Relaxed structures from a DFT study of O on P's site in BP (F-43m); O relaxed off the site

They can include metastable forms, forms that only their symmetry keeps from distorting, and reference structures, such as a clean host or a free molecule. Many lattices were held, and may come from another functional.

A supercell with the defect (32 B, 1 O and 31 P atoms, charge -1), relaxed in r2SCAN:
64
Lattice="0 9.0641 0 -9.0641 0 0 0 0 9.0641" pbc="T T T"
B -4.552 0.012 0.001
B -2.245 2.255 0.001
B -9.053 4.512 0.001
B -4.531 4.534 0.003
B -6.809 6.819 0.001
B -2.267 6.797 0.003
P -3.399 1.133 1.133
P -1.042 3.309 1.137
P -5.677 3.387 1.122
P -7.931 5.665 1.133
P -3.399 5.665 1.13
P -1.121 7.944 1.122
P -5.755 8.022 1.137
O -7.931 1.133 1.699
B -6.976 0.179 2.304
B -8.886 2.088 2.304
B -4.536 2.268 2.264
B -6.796 4.528 2.264
B -2.23 4.496 2.257
B -4.568 6.835 2.257
B -0.001 6.803 2.264
B -2.262 9.063 2.264
P -1.124 1.112 3.414
P -5.674 1.154 3.414
P -7.91 3.39 3.414
P -3.391 3.396 3.389
P -5.668 5.673 3.389
P -1.13 5.658 3.389
P -7.952 7.94 3.414
P -3.406 7.935 3.389
B -4.538 0.004 4.521
B -2.26 2.263 4.521
B -9.06 4.526 4.521
B -4.527 4.537 4.524
B -6.801 6.804 4.521
B -2.27 6.794 4.524
B -6.779 2.285 4.561
B -0.019 9.045 4.561
P -3.399 1.133 5.648
P -7.931 5.665 5.648
P -7.931 1.133 5.669
P -5.653 3.411 5.68
P -1.131 3.397 5.658
P -3.399 5.665 5.666
P -5.667 7.934 5.658
P -1.145 7.919 5.68
B -2.281 0.003 6.791
B -4.516 2.263 6.791
B -0.003 2.269 6.793
B -6.801 4.548 6.791
B -2.262 4.529 6.799
B -9.061 6.783 6.791
B -4.535 6.802 6.799
B -6.795 9.061 6.793
P -5.672 1.14 7.922
P -1.126 1.127 7.922
P -7.924 3.392 7.922
P -3.389 3.393 7.939
P -5.672 5.676 7.939
P -1.126 5.655 7.939
P -7.937 7.938 7.922
P -3.409 7.938 7.939
B -6.684 2.38 8.918
B -0.113 8.951 8.918

A supercell with the defect (108 B, 1 O and 107 P atoms, charge -1), relaxed in r2SCAN:
216
Lattice="0 13.5962 0 -13.5962 0 0 0 0 13.5962" pbc="T T T"
B -4.53 0.001 0.002
B -6.8 2.266 0.003
B -9.064 4.532 0.006
B -4.522 4.524 0
B -11.33 6.796 0.003
B -6.796 6.8 0.001
B -2.258 6.788 0
B -9.072 9.074 0
B -4.534 9.062 0
B 0.001 9.067 0.002
B -6.808 11.338 0
B -2.265 11.331 0.007
P -7.944 1.137 1.134
P -3.386 1.129 1.133
P -1.031 3.297 1.138
P -10.212 3.384 1.127
P -5.662 3.396 1.134
P -3.371 5.636 1.135
P -12.459 5.653 1.134
P -7.929 5.667 1.134
P -10.2 7.934 1.134
P -5.665 7.931 1.131
P -1.131 7.927 1.133
P -12.467 10.21 1.133
P -7.96 10.225 1.135
P -3.402 10.195 1.132
P -5.669 12.466 1.133
P -1.116 12.48 1.123
P -10.299 12.565 1.138
O -12.458 1.138 1.72
B -6.806 0.004 2.263
B -11.508 0.182 2.314
B -13.414 2.089 2.314
B -9.073 2.27 2.272
B -4.524 2.262 2.263
B -11.326 4.523 2.272
B -6.796 4.533 2.266
B -2.21 4.476 2.26
B -13.592 6.791 2.263
B -9.063 6.801 2.266
B -4.52 6.786 2.263
B -11.334 9.072 2.263
B -6.81 9.076 2.263
B -2.267 9.062 2.265
B -4.534 11.329 2.265
B -0.002 11.341 2.27
B -9.12 11.387 2.26
B -2.255 13.594 2.27
P -5.665 1.133 3.395
P -1.125 1.11 3.425
P -10.205 1.156 3.426
P -12.44 3.391 3.426
P -7.934 3.401 3.397
P -3.383 3.387 3.397
P -1.121 5.648 3.396
P -10.195 5.662 3.397
P -5.661 5.662 3.397
P -12.463 7.931 3.395
P -7.934 7.936 3.397
P -3.397 7.926 3.397
P -10.21 10.213 3.397
P -5.67 10.199 3.397
P -1.135 10.2 3.395
P -12.486 12.471 3.425
P -7.948 12.475 3.396
P -3.396 12.461 3.395
B -9.07 0.009 4.536
B -4.531 -0.001 4.528
B -6.798 2.268 4.529
B -2.26 2.258 4.536
B -13.588 4.526 4.536
B -9.061 4.535 4.536
B -4.523 4.528 4.526
B -11.328 6.798 4.529
B -6.796 6.8 4.529
B -2.262 6.789 4.525
B -9.068 9.073 4.526
B -4.534 9.062 4.528
B -0.001 9.065 4.528
B -11.338 11.337 4.536
B -6.807 11.335 4.525
B -2.269 11.327 4.535
B -11.311 2.286 4.571
B -0.019 13.578 4.571
P -12.463 1.133 5.678
P -7.932 1.136 5.667
P -3.399 1.129 5.667
P -10.187 3.41 5.689
P -5.662 3.398 5.661
P -1.131 3.396 5.667
P -12.46 5.665 5.667
P -7.929 5.668 5.665
P -3.397 5.662 5.662
P -10.199 7.934 5.661
P -5.666 7.931 5.665
P -1.132 7.927 5.66
P -12.467 10.197 5.667
P -7.934 10.199 5.662
P -3.403 10.193 5.664
P -10.2 12.466 5.667
P -5.669 12.464 5.66
P -1.144 12.452 5.688
B -11.329 0 6.804
B -6.799 0.003 6.795
B -9.056 2.271 6.808
B -4.531 2.265 6.795
B 0 2.267 6.804
B -11.325 4.541 6.808
B -6.794 4.533 6.796
B -2.265 4.531 6.797
B -13.594 6.797 6.795
B -9.063 6.802 6.796
B -4.531 6.797 6.797
B -11.331 9.065 6.795
B -6.8 9.066 6.797
B -2.267 9.06 6.796
B -9.065 11.331 6.797
B -4.536 11.329 6.796
B -0.004 11.322 6.808
B -2.274 13.592 6.808
P -10.195 1.133 7.934
P -5.666 1.133 7.926
P -1.136 1.132 7.934
P -12.463 3.402 7.934
P -7.924 3.401 7.936
P -3.4 3.398 7.93
P -10.195 5.672 7.936
P -5.663 5.664 7.932
P -1.132 5.665 7.929
P -12.463 7.93 7.926
P -7.932 7.933 7.932
P -3.399 7.929 7.932
P -10.199 10.196 7.93
P -5.667 10.197 7.932
P -1.135 10.189 7.936
P -12.464 12.46 7.934
P -7.931 12.464 7.929
P -3.407 12.461 7.936
B -9.061 -0.001 9.062
B -4.541 0.001 9.062
B -0.001 -0.001 9.062
B -11.33 2.267 9.061
B -6.789 2.267 9.062
B -2.269 2.267 9.062
B -9.061 4.535 9.065
B -4.53 4.531 9.066
B -0.001 4.535 9.062
B -11.33 6.807 9.062
B -6.798 6.798 9.065
B -2.265 6.796 9.066
B -9.065 9.066 9.066
B -4.532 9.064 9.065
B 0.001 9.055 9.062
B -11.329 11.327 9.062
B -6.8 11.331 9.066
B -2.269 11.328 9.064
P -12.464 1.132 10.192
P -7.924 1.132 10.19
P -3.408 1.132 10.189
P -10.197 3.4 10.194
P -5.661 3.397 10.202
P -1.133 3.397 10.194
P -12.464 5.672 10.19
P -7.931 5.665 10.202
P -3.397 5.662 10.2
P -10.199 7.935 10.202
P -5.665 7.931 10.2
P -1.132 7.926 10.202
P -12.464 10.188 10.189
P -7.934 10.199 10.2
P -3.4 10.196 10.202
P -10.199 12.463 10.194
P -5.67 12.464 10.202
P -1.134 12.462 10.195
B -6.802 0.002 11.334
B -2.273 0.005 11.315
B -9.059 2.263 11.316
B -4.528 2.265 11.334
B -0.002 2.268 11.319
B -11.333 4.538 11.316
B -6.797 4.53 11.334
B -2.262 4.528 11.331
B -13.594 6.794 11.334
B -9.066 6.799 11.334
B -4.53 6.796 11.331
B -11.332 9.068 11.334
B -6.8 9.066 11.331
B -2.264 9.063 11.334
B -13.591 11.324 11.315
B -9.068 11.334 11.331
B -4.533 11.332 11.334
B -11.328 13.594 11.319
P -1.12 1.126 12.45
P -12.47 12.476 12.45
P -10.21 1.139 12.451
P -5.665 1.133 12.467
P -12.457 3.387 12.451
P -7.936 3.396 12.465
P -3.384 3.388 12.47
P -1.123 5.649 12.47
P -10.201 5.66 12.465
P -5.66 5.662 12.467
P -12.463 7.931 12.467
P -7.934 7.936 12.467
P -3.397 7.926 12.467
P -10.208 10.213 12.47
P -5.671 10.199 12.467
P -1.13 10.201 12.464
P -7.948 12.473 12.47
P -3.395 12.466 12.464
B -11.219 2.377 13.45
B -0.105 13.491 13.448
B -9.09 0.016 13.595
B -2.238 2.251 13.594
B -13.581 4.506 13.595
B -11.345 11.358 13.594

A supercell with the defect (32 B, 1 O and 31 P atoms, charge -1), relaxed in HSE06 with r2SCAN's correction to the forces for the k-mesh:
64
Lattice="0 9.0329 0 -9.0329 0 0 0 0 9.0329" pbc="T T T"
B -4.536 0.012 0.004
B -2.236 2.249 0.004
B -9.021 4.497 0.004
B -4.516 4.517 0.006
B -6.784 6.796 0.004
B -2.256 6.777 0.006
P -3.389 1.128 1.134
P -1.038 3.294 1.14
P -5.662 3.371 1.124
P -7.905 5.644 1.134
P -3.389 5.644 1.131
P -1.115 7.918 1.123
P -5.739 7.995 1.14
O -7.904 1.129 1.699
B -2.22 4.481 2.25
B -4.552 6.813 2.25
B -2.252 0 2.259
B -6.953 0.181 2.297
B -8.852 2.08 2.297
B -4.52 2.26 2.259
B -6.772 4.513 2.259
B 0 6.781 2.259
P -5.655 1.148 3.408
P -1.122 1.108 3.408
P -7.885 3.377 3.408
P -3.382 3.383 3.383
P -1.127 5.638 3.383
P -5.65 5.651 3.383
P -7.925 7.911 3.408
P -3.395 7.905 3.383
B -4.52 0.004 4.507
B -6.754 2.279 4.549
B -2.252 2.256 4.507
B -9.029 4.513 4.507
B -4.511 4.522 4.511
B -6.776 6.781 4.507
B -2.261 6.772 4.511
B -0.018 9.015 4.548
P -3.389 1.128 5.634
P -1.13 3.385 5.643
P -7.905 5.644 5.634
P -5.648 7.903 5.643
P -7.905 1.128 5.654
P -5.635 3.398 5.667
P -3.388 5.644 5.652
P -1.143 7.89 5.667
B -2.273 0.005 6.77
B -4.499 2.256 6.771
B -0.003 2.264 6.769
B -6.777 4.534 6.771
B -2.254 4.515 6.778
B -9.028 6.76 6.77
B -4.518 6.779 6.778
B -6.769 9.03 6.769
P -5.654 1.131 7.897
P -1.124 1.124 7.897
P -7.902 3.379 7.897
P -3.379 3.379 7.918
P -1.124 5.635 7.918
P -5.654 5.654 7.918
P -7.909 7.909 7.897
P -3.398 7.909 7.918
B -6.677 2.356 8.898
B -0.097 8.936 8.895

A supercell with the defect (32 B, 1 O and 31 P atoms, charge -1), relaxed in PBEsol with r2SCAN's correction to the forces for the k-mesh:
64
Lattice="0 9.0421 0 -9.0421 0 0 0 0 9.0421" pbc="T T T"
B -4.539 0.01 0.004
B -2.24 2.253 0.004
B -9.032 4.503 0.004
B -4.519 4.523 0.006
B -6.789 6.802 0.004
B -2.26 6.783 0.006
P -3.392 1.129 1.137
P -1.041 3.299 1.142
P -5.663 3.379 1.13
P -7.913 5.65 1.137
P -3.392 5.65 1.135
P -1.121 7.921 1.13
P -5.743 8.001 1.142
O -7.913 1.129 1.635
B -6.956 0.178 2.277
B -8.865 2.086 2.277
B -4.523 2.264 2.264
B -6.778 4.519 2.264
B -2.222 4.485 2.253
B -4.557 6.82 2.253
B -0.001 6.786 2.264
B -2.256 9.041 2.264
P -5.667 1.147 3.404
P -1.117 1.111 3.404
P -7.895 3.375 3.404
P -3.384 3.386 3.388
P -1.129 5.642 3.388
P -5.656 5.658 3.388
P -7.932 7.925 3.404
P -3.4 7.914 3.388
B -4.529 0.004 4.511
B -2.25 2.259 4.511
B -9.038 4.513 4.511
B -4.515 4.527 4.517
B -6.783 6.792 4.511
B -2.264 6.778 4.517
B -6.763 2.279 4.551
B -0.016 9.026 4.551
P -3.392 1.129 5.64
P -7.913 5.65 5.64
P -7.913 1.129 5.661
P -5.642 3.4 5.673
P -1.129 3.387 5.651
P -3.392 5.65 5.659
P -5.655 7.913 5.651
P -1.143 7.899 5.673
B -2.273 0.004 6.78
B -4.506 2.26 6.78
B -0.002 2.266 6.781
B -6.783 4.536 6.78
B -2.256 4.519 6.786
B -9.038 6.769 6.78
B -4.523 6.786 6.786
B -6.777 9.04 6.781
P -5.66 1.133 7.912
P -1.124 1.125 7.912
P -7.909 3.382 7.912
P -3.383 3.383 7.927
P -1.126 5.641 7.927
P -5.659 5.659 7.927
P -7.917 7.918 7.912
P -3.402 7.917 7.927
B -6.683 2.359 8.925
B -0.096 8.946 8.925
